Crystal record: Nb6O3SiC2 (C2)

This crystal was modelled from Nb2SC (Imm2; itself made from NbP by substitution) by replacing S by O, then replacing 33.3% of the C by Si in an ordered pattern.

We optimised the atoms and lattice with plane-wave PBEsol, keeping the symmetry. For comparison we relaxed it with r2SCAN.

Computing times, on virtual CPUs of a shared Intel Xeon (Granite Rapids) server
Method | k-points | One run
PBEsol | 7×7×5 | 3 min on 1 CPU
r2SCAN | 7×7×5 | 84 s on 1 CPU
One run is the wall time to compute the 12-atom cell from scratch, at fixed geometry with those k-points, plus any analysis of its bands, orbitals and charges, which differs between methods.

The formation energy's elemental references include diamond-cubic C.

{"space_group": "C2 (No. 5)", "abc_angstrom": [4.273, 10.484, 6.684], "angles": [90, 106.82, 90], "sites": [["Si", "2b", 0, 0.0067, 0.5], ["C", "4c", 0.3303, 0.0008, 0.1685], ["O", "4c", 0.142, 0.2482, 0.3217], ["O", "2a", 0, 0.7462, 0], ["Nb", "4c", 0.1368, 0.672, 0.3227], ["Nb", "2a", 0, 0.1586, 0], ["Nb", "4c", 0.3145, 0.4165, 0.1489], ["Nb", "2b", 0, 0.4091, 0.5]]}

Method | Formation energy (eV/atom) | Volume per atom (Å³) | Bulk modulus (GPa) | Shear modulus (GPa)
PBEsol | −0.971 | 11.94 | 251 | 146
r2SCAN | −1.029 | 12.20 | n/a | n/a

It has no band gap in PBEsol. The machine-learned potential SevenNet-0 has no result, as its cell changes shape by over a third as it relaxes.

At 0 K, PBEsol finds no imaginary vibration at the zone centre. Its PBEsol energy of mixing from Nb2OC and Nb2OSi in the Imm2 structure is +134 meV/atom.